Crystal record: Ti4O (Pm-3m)

Ti4O was derived from Zr4O (Pm-3m) by replacing Zr by Ti.

The geometry is from r2SCAN (our DFT code, 500 eV cutoff) under symmetry constraints. Values from PBEsol (our DFT code) follow a separate relaxation.

Computing times, on virtual CPUs of a shared AMD EPYC server
Method | k-points | One run
r2SCAN (our DFT code) | 9×9×9 | 17 s on 1 CPU
PBEsol (our DFT code) | 9×9×9 | 8.1 s on 1 CPU
TASK (VASP) | 9×9×9 | not given
r2SCAN+SOC (our DFT code) | 9×9×9 | 22 s on 1 CPU
HSE06 (our DFT code) | 7×7×7 | 22 s on 2 CPUs
PBEsol+DMFT (w2dynamics) | 16×16×16 | not given
One run is the wall time to compute the 5-atom cell from scratch, at fixed geometry with those k-points, plus any analysis of its bands, orbitals and charges, which differs between methods. DMFT's k-points and times are for primitive cells, which can have fewer atoms, and one run covers its bands and all the iterations of its loop.

The plasma energy is the unscreened one, from the bands' slopes on the Fermi surface, which was sampled on a fine grid of its own, and not on the k-mesh. It is not the plasmon's energy, which is shifted by transitions between bands. Among metals that have been measured, Drude fits to optical data mostly come within 10% of such values for simple and noble metals. They are up to about 40% lower for transition metals and their compounds, and lower still for strongly correlated ones. The resistivity is only the part that phonons cause in a perfect, ordered crystal, by the Boltzmann equation with harmonic phonons and no thermal expansion. In tests, half of 74 compounds measured 1.1 to 2 times r2SCAN's value, or 1.2 to 2.1 times PBEsol's, in part from their defects. A quarter measured more, carbides often several times as much, and a few about a third less than was computed. Oxides are less sure: in IrO₂, both functionals give only about a quarter of a clean crystal's value.

Property | r2SCAN | PBEsol
Formation energy (eV/atom) | −1.197 | −1.181
Volume per atom (Å³) | 14.27 | 13.87
Resistivity from phonons at 300 K (mean over directions), in μΩ cm | 28.5 | 25.6
Drude plasma energy (mean over directions), in eV | 3.96 | 4.16

It has no band gap in r2SCAN, and the states at the Fermi level are mainly Ti d. It has none in HSE06 either. Dynamical mean-field theory (PBEsol+DMFT in w2dynamics; U = 4.6 eV and J = 0.57 eV on Ti d; a static U of 8 eV on O p) describes the paramagnet at 600 K. Such results depend on U and J, and some true Mott insulators stay metals. The paramagnet is a Fermi liquid. It has a mass enhancement of 1.2 and no large unscreened d moment.

At 0 K, r2SCAN finds no imaginary vibration in a supercell of 135 atoms, though the machine-learned potential MACE-MPA-0 finds it unstable, with imaginary vibration in a supercell of 40 atoms (down to 49i cm⁻¹).

The crystal is cubic (Pm-3m). Its primitive cell in JSON:
{"lattice_angstrom": [[4.1471, 0.0, 0.0], [0.0, 4.1471, 0.0], [0.0, 0.0, 4.1471]], "species": ["O", "Ti", "Ti", "Ti", "Ti"], "fractional": [[0.5, 0.5, 0.5], [0.0, 0.0, 0.0], [0.0, 0.5, 0.5], [0.5, 0.0, 0.5], [0.5, 0.5, 0.0]]}